Relaxed structures: Na3AuSe2

In Na3AuSe2, every Na atom was replaced by Li, K or Ag. Each began in the structure of Na3AuSe2, and the atoms and the lattice relaxed within its symmetry.

Na3AuSe2 (R-3c), relaxed in MS-B86bl (VASP):
{"group": "R-3c", "cell": {"a": 8.084, "c": 17.346}, "sites": [["Au", "6b", 0, 0, 0], ["Na", "18e", 0, 0.2923, 0.25], ["Se", "12c", 0, 0, 0.1395]]}

Na3AuSe2 (R-3c), relaxed in PBEsol+D3(BJ) (SIESTA):
{"group": "R-3c", "cell": {"a": 7.654, "c": 17.041}, "sites": [["Au", "6b", 0, 0, 0], ["Na", "18e", 0, 0.2946, 0.25], ["Se", "12c", 0, 0, 0.1433]]}

Li3AuSe2 (R-3c), relaxed in PBEsol (our DFT code):
{"group": "R-3c", "cell": {"a": 6.96, "c": 16.359}, "sites": [["Au", "6b", 0, 0, 0], ["Li", "18e", 0, 0.2938, 0.25], ["Se", "12c", 0, 0, 0.1475]]}

Li3AuSe2 (R-3c), relaxed in MS-B86bl (VASP):
{"group": "R-3c", "cell": {"a": 7.124, "c": 16.576}, "sites": [["Au", "6b", 0, 0, 0], ["Li", "18e", 0, 0.2831, 0.25], ["Se", "12c", 0, 0, 0.1454]]}

Li3AuSe2 (R-3c), relaxed in PBEsol+D3(BJ) (SIESTA):
{"group": "R-3c", "cell": {"a": 6.736, "c": 16.395}, "sites": [["Au", "6b", 0, 0, 0], ["Li", "18e", 0, 0.2952, 0.25], ["Se", "12c", 0, 0, 0.1489]]}

K3AuSe2 (R-3c), relaxed in MS-B86bl (VASP):
{"group": "R-3c", "cell": {"a": 9.205, "c": 18.47}, "sites": [["Au", "6b", 0, 0, 0], ["K", "18e", 0, 0.2915, 0.25], ["Se", "12c", 0, 0, 0.1316]]}

K3AuSe2 (R-3c), relaxed in PBEsol+D3(BJ) (SIESTA):
{"group": "R-3c", "cell": {"a": 8.647, "c": 17.708}, "sites": [["Au", "6b", 0, 0, 0], ["K", "18e", 0, 0.2931, 0.25], ["Se", "12c", 0, 0, 0.1381]]}

Ag3AuSe2 (R-3c), unstable to distortion according to a learned potential, relaxed in PBEsol (our DFT code):
{"group": "R-3c", "cell": {"a": 7.25, "c": 16.488}, "sites": [["Ag", "18e", 0, 0.3108, 0.25], ["Au", "6b", 0, 0, 0], ["Se", "12c", 0, 0, 0.1503]]}

Ag3AuSe2 (R-3c), unstable to distortion according to a learned potential, relaxed in MS-B86bl (VASP):
{"group": "R-3c", "cell": {"a": 7.406, "c": 16.56}, "sites": [["Ag", "18e", 0, 0.3148, 0.25], ["Au", "6b", 0, 0, 0], ["Se", "12c", 0, 0, 0.1489]]}

Ag3AuSe2 (R-3c), unstable to distortion according to a learned potential, relaxed in PBEsol+D3(BJ) (SIESTA):
{"group": "R-3c", "cell": {"a": 7.099, "c": 16.714}, "sites": [["Ag", "18e", 0, 0.3081, 0.25], ["Au", "6b", 0, 0, 0], ["Se", "12c", 0, 0, 0.1511]]}

Ag3AuSe2 (R-3c), held on the lattice of Na3AuSe2, relaxed in r2SCAN (our DFT code):
{"group": "R-3c", "cell": {"a": 7.874, "c": 17.287}, "sites": [["Ag", "18e", 0, 0.4971, 0.25], ["Au", "6b", 0, 0, 0], ["Se", "12c", 0, 0, 0.1482]]}

Ag3AuSe2 (R-3c), held on the lattice of Na3AuSe2, relaxed in PBEsol (our DFT code):
{"group": "R-3c", "cell": {"a": 7.904, "c": 17.051}, "sites": [["Ag", "18e", 0, 0.4976, 0.25], ["Au", "6b", 0, 0, 0], ["Se", "12c", 0, 0, 0.1479]]}

Ag3AuSe2 (R-3c), held on the lattice of Na3AuSe2, relaxed in MS-B86bl (VASP):
{"group": "R-3c", "cell": {"a": 8.105, "c": 17.263}, "sites": [["Ag", "18e", 0, 0.4999, 0.25], ["Au", "6b", 0, 0, 0], ["Se", "12c", 0, 0, 0.1437]]}
